Relaxed structures: TiNiSi2

The amount of Pd in TiNiSi2 was varied, by putting it in place of one Ni atom in cells of 32 and 16 atoms. In each cell the atoms and the lattice relaxed.

Pd substituting for Ni in TiNiSi2 (P4/mmm), 12.5% Pd, relaxed in LDA (VASP):
{"group": "I4/mmm", "cell": {"a": 7.554, "c": 13.867}, "sites": [["Ni", "2a", 0, 0, 0], ["Ni", "4c", 0, 0.5, 0], ["Ni", "4d", 0, 0.5, 0.25], ["Ni", "4e", 0, 0, 0.2529], ["Pd", "2b", 0, 0, 0.5], ["Si", "16n", 0, 0.2501, 0.1264], ["Si", "16n", 0, 0.2607, 0.3745], ["Ti", "8f", 0.25, 0.25, 0.25], ["Ti", "8h", 0.244, 0.244, 0]]}

Pd substituting for Ni in TiNiSi2 (P4/mmm), 25% Pd, relaxed in LDA (VASP):
{"group": "I4/mmm", "cell": {"a": 7.612, "c": 6.932}, "sites": [["Ni", "2b", 0, 0, 0.5], ["Ni", "4c", 0, 0.5, 0], ["Pd", "2a", 0, 0, 0], ["Si", "16n", 0, 0.2599, 0.248], ["Ti", "8h", 0.2429, 0.2429, 0.5]]}
